Relaxed structures: Sn3Si5

In Sn3Si5, one Sn atom in 12 (site 2 of 3) was replaced by Ga or In. All runs used one cell of 32 atoms, in which the atoms and the lattice relaxed.

Sn3Si5 (Amm2), relaxed in PBEsol:
{"group": "Amm2", "cell": {"a": 4.081, "b": 8.304, "c": 11.756}, "sites": [["Si", "2b", 0.5, 0, 0.1119], ["Si", "4d", 0, 0.2498, 0.3867], ["Si", "4e", 0.5, 0.2371, 0.9952], ["Sn", "2a", 0, 0, 0.25], ["Sn", "2a", 0, 0, 0.7632], ["Sn", "2b", 0.5, 0, 0.6111]]}

Ga substituting for Sn (site 2 of 3) in Sn3Si5 (Amm2), 1 in 12, relaxed in PBEsol:
{"group": "Imm2", "cell": {"a": 8.303, "b": 16.023, "c": 11.791}, "sites": [["Ga", "2a", 0, 0, 0.2252], ["Si", "4c", 0.2417, 0, 0.1201], ["Si", "4c", 0.2494, 0, 0.6142], ["Si", "4d", 0, 0.1252, 0.8893], ["Si", "4d", 0, 0.3759, 0.8891], ["Si", "8e", 0.2359, 0.1238, 0.0063], ["Si", "8e", 0.2392, 0.3755, 0.0028], ["Si", "8e", 0.2486, 0.2497, 0.6134], ["Sn", "2a", 0, 0, 0.75], ["Sn", "2b", 0, 0.5, 0.2364], ["Sn", "2b", 0, 0.5, 0.7481], ["Sn", "4d", 0, 0.113, 0.3837], ["Sn", "4d", 0, 0.2471, 0.2359], ["Sn", "4d", 0, 0.2505, 0.75], ["Sn", "4d", 0, 0.3734, 0.3926]]}

In substituting for Sn (site 2 of 3) in Sn3Si5 (Amm2), 1 in 12, relaxed in PBEsol:
{"group": "Imm2", "cell": {"a": 8.347, "b": 15.999, "c": 11.883}, "sites": [["In", "2a", 0, 0, 0.2213], ["Si", "4c", 0.2441, 0.5, 0.6114], ["Si", "4c", 0.2483, 0.5, 0.1165], ["Si", "4d", 0, 0.125, 0.8894], ["Si", "4d", 0, 0.3753, 0.8895], ["Si", "8e", 0.2343, 0.3749, 0.0068], ["Si", "8e", 0.2394, 0.1249, 0.002], ["Si", "8e", 0.249, 0.2515, 0.6142], ["Sn", "2a", 0, 0, 0.7497], ["Sn", "2b", 0, 0.5, 0.2391], ["Sn", "2b", 0, 0.5, 0.7488], ["Sn", "4d", 0, 0.1144, 0.3962], ["Sn", "4d", 0, 0.24, 0.2347], ["Sn", "4d", 0, 0.2502, 0.75], ["Sn", "4d", 0, 0.3688, 0.3868]]}
